Relaxed structures: Ga3Al2P3Sb2

In Ga3Al2P3Sb2, a fraction x of the Ga atoms was replaced by In. Every composition used one cell of 10 atoms with 3 of these sites, and the atoms and the lattice relaxed.

Ga3Al2P3Sb2 (Imm2), relaxed in BEEF-vdW (VASP):
{"group": "Imm2", "cell": {"a": 4.098, "b": 20.612, "c": 5.759}, "sites": [["Al", "4d", 0, 0.0897, 0.9797], ["Ga", "2b", 0, 0.5, 0.9826], ["Ga", "4d", 0, 0.3111, 0.0313], ["P", "2a", 0, 0, 0.2446], ["P", "4d", 0, 0.4096, 0.252], ["Sb", "4d", 0, 0.1961, 0.2485]]}

Ga3Al2P3Sb2 (Imm2), relaxed in LDA (CP2K):
{"group": "Imm2", "cell": {"a": 4.017, "b": 20.123, "c": 5.634}, "sites": [["Al", "4d", 0, 0.4096, 0.0198], ["Ga", "2a", 0, 0, 0.0177], ["Ga", "4d", 0, 0.1895, 0.9698], ["P", "2b", 0, 0.5, 0.7527], ["P", "4d", 0, 0.0907, 0.7499], ["Sb", "4d", 0, 0.3034, 0.7503]]}

InGa2Al2P3Sb2 (Cm), relaxed in PBEsol (our DFT code):
{"group": "Cm", "cell": {"a": 21.432, "b": 4.086, "c": 5.731, "beta": 105.25}, "sites": [["Al", "2a", 0.0872, 0, 0.1045], ["Al", "2a", 0.4124, 0.5, 0.9319], ["Ga", "2a", 0.3133, 0, 0.2836], ["Ga", "2a", 0.4974, 0, 0.5128], ["In", "2a", 0.1892, 0.5, 0.655], ["P", "2a", 0, 0, 0.7465], ["P", "2a", 0.084, 0.5, 0.3248], ["P", "2a", 0.4094, 0, 0.1556], ["Sb", "2a", 0.1974, 0, 0.979], ["Sb", "2a", 0.3096, 0.5, 0.5563]]}

InGa2Al2P3Sb2 (Cm), relaxed in r2SCAN (our DFT code):
{"group": "Cm", "cell": {"a": 21.513, "b": 4.097, "c": 5.756, "beta": 105.25}, "sites": [["Al", "2a", 0.0872, 0, 0.1044], ["Al", "2a", 0.4122, 0.5, 0.9311], ["Ga", "2a", 0.3131, 0, 0.2839], ["Ga", "2a", 0.4975, 0, 0.5117], ["In", "2a", 0.1896, 0.5, 0.6561], ["P", "2a", 0.0843, 0.5, 0.3252], ["P", "2a", 0.4091, 0, 0.1553], ["P", "2a", 0.5, 0.5, 0.7477], ["Sb", "2a", 0.1972, 0, 0.9787], ["Sb", "2a", 0.3098, 0.5, 0.5559]]}

InGa2Al2P3Sb2 (Cm), relaxed in BEEF-vdW (VASP):
{"group": "Cm", "cell": {"a": 21.8, "b": 4.141, "c": 5.818, "beta": 105.2}, "sites": [["Al", "2a", 0.0873, 0, 0.0683], ["Al", "2a", 0.4135, 0.5, 0.8963], ["Ga", "2a", 0.0023, 0.5, 0.4883], ["Ga", "2a", 0.1862, 0.5, 0.7159], ["In", "2a", 0.311, 0, 0.3446], ["P", "2a", 0.0001, 0, 0.2504], ["P", "2a", 0.0904, 0.5, 0.8466], ["P", "2a", 0.4159, 0, 0.6774], ["Sb", "2a", 0.1899, 0, 0.4421], ["Sb", "2a", 0.3033, 0.5, 0.0201]]}

InGa2Al2P3Sb2 (Cm), relaxed in r2SCAN+D3(BJ) (our DFT code):
{"group": "Cm", "cell": {"a": 21.415, "b": 4.077, "c": 5.726, "beta": 105.23}, "sites": [["Al", "2a", 0.0872, 0, 0.1045], ["Al", "2a", 0.4123, 0.5, 0.9316], ["Ga", "2a", 0.3131, 0, 0.2834], ["Ga", "2a", 0.4974, 0, 0.5122], ["In", "2a", 0.1895, 0.5, 0.6552], ["P", "2a", 0, 0, 0.7473], ["P", "2a", 0.0841, 0.5, 0.3249], ["P", "2a", 0.4092, 0, 0.1554], ["Sb", "2a", 0.1972, 0, 0.9791], ["Sb", "2a", 0.3099, 0.5, 0.5564]]}

InGa2Al2P3Sb2 (Cm), relaxed in LDA (CP2K):
{"group": "Cm", "cell": {"a": 21.264, "b": 4.058, "c": 5.691, "beta": 105.28}, "sites": [["Al", "2a", 0.0875, 0, 0.1046], ["Al", "2a", 0.4122, 0.5, 0.9312], ["Ga", "2a", 0.313, 0, 0.284], ["Ga", "2a", 0.4974, 0, 0.5128], ["In", "2a", 0.1895, 0.5, 0.6559], ["P", "2a", 0, 0, 0.7472], ["P", "2a", 0.0842, 0.5, 0.3247], ["P", "2a", 0.4092, 0, 0.1552], ["Sb", "2a", 0.1973, 0, 0.9782], ["Sb", "2a", 0.3097, 0.5, 0.5561]]}

In2GaAl2P3Sb2 (Cm), relaxed in PBEsol (our DFT code):
{"group": "Cm", "cell": {"a": 21.666, "b": 4.15, "c": 5.853, "beta": 105.45}, "sites": [["Al", "2a", 0.0915, 0, 0.0715], ["Al", "2a", 0.4093, 0.5, 0.889], ["Ga", "2a", 0.1894, 0.5, 0.7211], ["In", "2a", 0.0027, 0.5, 0.4826], ["In", "2a", 0.3075, 0, 0.3415], ["P", "2a", 0.0001, 0, 0.223], ["P", "2a", 0.0966, 0.5, 0.8606], ["P", "2a", 0.4098, 0, 0.6767], ["Sb", "2a", 0.1903, 0, 0.4537], ["Sb", "2a", 0.3028, 0.5, 0.0303]]}

In2GaAl2P3Sb2 (Cm), relaxed in r2SCAN (our DFT code):
{"group": "Cm", "cell": {"a": 21.747, "b": 4.161, "c": 5.884, "beta": 105.47}, "sites": [["Al", "2a", 0.0916, 0, 0.0722], ["Al", "2a", 0.4093, 0.5, 0.8892], ["Ga", "2a", 0.1896, 0.5, 0.7212], ["In", "2a", 0.0026, 0.5, 0.4829], ["In", "2a", 0.3072, 0, 0.3407], ["P", "2a", 0.0001, 0, 0.2216], ["P", "2a", 0.0969, 0.5, 0.861], ["P", "2a", 0.4095, 0, 0.6765], ["Sb", "2a", 0.1901, 0, 0.4542], ["Sb", "2a", 0.303, 0.5, 0.0306]]}

In2GaAl2P3Sb2 (Cm), relaxed in r2SCAN+D3(BJ) (our DFT code):
{"group": "Cm", "cell": {"a": 21.646, "b": 4.141, "c": 5.856, "beta": 105.47}, "sites": [["Al", "2a", 0.0916, 0, 0.0718], ["Al", "2a", 0.4093, 0.5, 0.889], ["Ga", "2a", 0.1896, 0.5, 0.7215], ["In", "2a", 0.0027, 0.5, 0.4827], ["In", "2a", 0.3072, 0, 0.3413], ["P", "2a", 0, 0, 0.2218], ["P", "2a", 0.0969, 0.5, 0.8612], ["P", "2a", 0.4096, 0, 0.6767], ["Sb", "2a", 0.19, 0, 0.4538], ["Sb", "2a", 0.303, 0.5, 0.0303]]}

In3Al2P3Sb2 (Imm2), relaxed in PBEsol (our DFT code):
{"group": "Imm2", "cell": {"a": 4.197, "b": 21.266, "c": 5.91}, "sites": [["Al", "4d", 0, 0.0882, 0.0191], ["In", "2b", 0, 0.5, 0.0186], ["In", "4d", 0, 0.3101, 0.9661], ["P", "2a", 0, 0, 0.7712], ["P", "4d", 0, 0.4098, 0.7284], ["Sb", "4d", 0, 0.191, 0.7665]]}

In3Al2P3Sb2 (Imm2), relaxed in r2SCAN (our DFT code):
{"group": "Imm2", "cell": {"a": 4.209, "b": 21.359, "c": 5.945}, "sites": [["Al", "4d", 0, 0.0883, 0.9815], ["In", "2b", 0, 0.5, 0.9819], ["In", "4d", 0, 0.3098, 0.0336], ["P", "2a", 0, 0, 0.2272], ["P", "4d", 0, 0.4095, 0.2716], ["Sb", "4d", 0, 0.1908, 0.2337]]}

In3Al2P3Sb2 (Imm2), relaxed in r2SCAN+D3(BJ) (our DFT code):
{"group": "Imm2", "cell": {"a": 4.19, "b": 21.262, "c": 5.913}, "sites": [["Al", "4d", 0, 0.0882, 0.0189], ["In", "2b", 0, 0.5, 0.0185], ["In", "4d", 0, 0.3098, 0.9658], ["P", "2a", 0, 0, 0.7726], ["P", "4d", 0, 0.4097, 0.7283], ["Sb", "4d", 0, 0.1907, 0.7666]]}

In3Al2P3Sb2 (Imm2), relaxed in LDA (CP2K):
{"group": "Imm2", "cell": {"a": 4.17, "b": 21.095, "c": 5.868}, "sites": [["Al", "4d", 0, 0.0885, 0.0186], ["In", "2b", 0, 0.5, 0.0184], ["In", "4d", 0, 0.3099, 0.967], ["P", "2a", 0, 0, 0.7719], ["P", "4d", 0, 0.4096, 0.728], ["Sb", "4d", 0, 0.191, 0.7662]]}
